Relaxed structures: UPTe

One point defect at a time was put into UPTe: P vacancy; Te-on-P antisite; P-on-Te antisite. The perfect cell has 30 atoms. In each cell the atoms and the lattice relaxed.

UPTe (I4/mmm), spin-polarized, relaxed in PBEsol:
{"group": "I4/mmm", "cell": {"a": 4.013, "c": 16.504}, "sites": [["P", "4c", 0, 0.5, 0], ["Te", "4e", 0, 0, 0.3145], ["U", "4e", 0, 0, 0.1102]]}

A neutral P vacancy in UPTe (I4/mmm), 30-atom cell, spin-polarized, relaxed in PBEsol:
{"group": "C2/m", "cell": {"a": 12.658, "b": 16.478, "c": 8.959, "beta": 134.63}, "sites": [["P", "2c", 0, 0, 0.5], ["P", "4i", 0.0895, 0.5, 0.8728], ["P", "4i", 0.1034, 0, 0.9078], ["P", "4i", 0.2001, 0.5, 0.306], ["P", "4i", 0.2125, 0, 0.3041], ["Te", "4g", 0, 0.1876, 0], ["Te", "8j", 0.1001, 0.3166, 0.4006], ["Te", "8j", 0.1991, 0.1836, 0.7952], ["U", "4g", 0, 0.3926, 0], ["U", "8j", 0.0986, 0.1089, 0.3948], ["U", "8j", 0.2045, 0.3852, 0.8082]]}

A neutral Te-on-P antisite in UPTe (I4/mmm), 30-atom cell, spin-polarized, relaxed in PBEsol:
{"group": "C2/m", "cell": {"a": 12.657, "b": 16.594, "c": 8.964, "beta": 133.87}, "sites": [["P", "2c", 0, 0, 0.5], ["P", "4i", 0.0948, 0, 0.8985], ["P", "4i", 0.1228, 0.5, 0.9329], ["P", "4i", 0.1828, 0, 0.2697], ["P", "4i", 0.2046, 0.5, 0.297], ["Te", "2d", 0, 0.5, 0.5], ["Te", "4g", 0, 0.1909, 0], ["Te", "8j", 0.0994, 0.3167, 0.4001], ["Te", "8j", 0.1961, 0.1864, 0.7904], ["U", "4g", 0, 0.3913, 0], ["U", "8j", 0.1016, 0.1094, 0.3988], ["U", "8j", 0.2126, 0.384, 0.8208]]}

A neutral P-on-Te antisite in UPTe (I4/mmm), 30-atom cell, spin-polarized, relaxed in PBEsol:
{"group": "I4", "cell": {"a": 8.894, "c": 16.546}, "sites": [["P", "2a", 0, 0, 0.855], ["P", "4b", 0, 0.5, 0.2032], ["P", "8c", 0.1047, 0.2042, 0.2024], ["P", "8c", 0.1065, 0.2091, 0.6991], ["Te", "2a", 0, 0, 0.5163], ["Te", "8c", 0.0959, 0.7001, 0.3871], ["Te", "8c", 0.0994, 0.7072, 0.0128], ["U", "2a", 0, 0, 0.0952], ["U", "2a", 0, 0, 0.3093], ["U", "8c", 0.0952, 0.712, 0.8136], ["U", "8c", 0.0966, 0.6979, 0.5896]]}
